Relaxed structures: NTe

In NTe, every N atom was replaced by P or As. Each began in the structure of NTe, and the atoms and the lattice relaxed within its symmetry.

NTe (Cmcm), relaxed in r2SCAN+rVV10 (VASP):
{"group": "Cmcm", "cell": {"a": 3.36, "b": 10.627, "c": 4.217}, "sites": [["N", "4c", 0, 0.4301, 0.75], ["Te", "4c", 0, 0.3835, 0.25]]}

NTe (Cmcm), relaxed in rev-vdW-DF2 (VASP):
{"group": "Cmcm", "cell": {"a": 3.407, "b": 10.517, "c": 4.265}, "sites": [["N", "4c", 0, 0.4283, 0.75], ["Te", "4c", 0, 0.3813, 0.25]]}

PTe (Cmcm), unstable to distortion according to a learned potential, relaxed in r2SCAN+rVV10 (VASP):
{"group": "Cmcm", "cell": {"a": 3.076, "b": 11.286, "c": 5.672}, "sites": [["P", "4c", 0, 0.3934, 0.75], ["Te", "4c", 0, 0.3839, 0.25]]}

PTe (Cmcm), unstable to distortion according to a learned potential, relaxed in rev-vdW-DF2 (VASP):
{"group": "Cmcm", "cell": {"a": 3.002, "b": 11.33, "c": 5.73}, "sites": [["P", "4c", 0, 0.3885, 0.75], ["Te", "4c", 0, 0.3816, 0.25]]}

AsTe (Cmcm), unstable to distortion according to a learned potential, relaxed in r2SCAN+rVV10 (VASP):
{"group": "Cmcm", "cell": {"a": 3.004, "b": 11.876, "c": 5.949}, "sites": [["As", "4c", 0, 0.388, 0.75], ["Te", "4c", 0, 0.3836, 0.25]]}

AsTe (Cmcm), unstable to distortion according to a learned potential, relaxed in rev-vdW-DF2 (VASP):
{"group": "Cmcm", "cell": {"a": 3.017, "b": 11.817, "c": 5.972}, "sites": [["As", "4c", 0, 0.3852, 0.75], ["Te", "4c", 0, 0.3812, 0.25]]}
